Relaxed structures: Na3Sb

In Na3Sb, every Sb atom was replaced by P or Bi. Each began in the structure of Na3Sb, and the atoms and the lattice relaxed within its symmetry.

Na3Bi (P63/mmc), relaxed in PBEsol (SIESTA):
{"group": "P6_3/mmc", "cell": {"a": 5.427, "c": 9.632}, "sites": [["Bi", "2c", "1/3", "2/3", 0.25], ["Na", "2b", 0, 0, 0.25], ["Na", "4f", "1/3", "2/3", 0.5825]]}

Na3Bi (P63/mmc), held on the lattice of Na3Sb, relaxed in r2SCAN (VASP):
{"group": "P6_3/mmc", "cell": {"a": 5.32, "c": 9.474}, "sites": [["Bi", "2c", "1/3", "2/3", 0.25], ["Na", "2b", 0, 0, 0.25], ["Na", "4f", "1/3", "2/3", 0.5829]]}

Na3Bi (P63/mmc), held on the lattice of Na3Sb, relaxed in PBEsol (SIESTA):
{"group": "P6_3/mmc", "cell": {"a": 5.327, "c": 9.453}, "sites": [["Bi", "2c", "1/3", "2/3", 0.25], ["Na", "2b", 0, 0, 0.25], ["Na", "4f", "1/3", "2/3", 0.5829]]}
